Relaxed structures: AuHO2

In a sheet of AuHO2, every Au atom was replaced by Al or Ga. Each began in the structure of AuHO2, and the atoms and the in-plane lattice relaxed within its symmetry.

A sheet of AuHO2, relaxed in PBE (VASP) (doubtful):
4
Lattice="4.569 0 0 0 3.0854 0 0 0 14.239" pbc="T T F"
O 2.498 1.543 6.568
Au 1.324 0 7.103
H 3.745 1.543 7.179
O 0.138 1.543 7.685

A sheet of AlHO2, unstable to distortion according to a learned potential, relaxed in PBE (VASP):
4
Lattice="4.8223 0 0 0 2.7282 0 0 0 14.2002" pbc="T T F"
Al 1.421 0 7.113
O 0.205 1.364 7.112
O 2.575 1.364 7.113
H 3.932 1.364 7.113

A sheet of GaHO2, unstable to distortion according to a learned potential, relaxed in PBE (VASP):
4
Lattice="4.9639 0 0 0 2.8724 0 0 0 14.174" pbc="T T F"
Ga 1.46 0 7.1
O 0.179 1.436 7.099
O 2.65 1.436 7.1
H 4.082 1.436 7.099

A sheet of GaHO2, held on the lattice of AuHO2, relaxed in PBE (VASP):
4
Lattice="4.5714 0 0 0 3.0849 0 0 0 14.239" pbc="T T F"
O 2.449 1.542 6.71
Ga 1.353 0 7.087
H 3.729 1.542 7.195
O 0.177 1.542 7.543
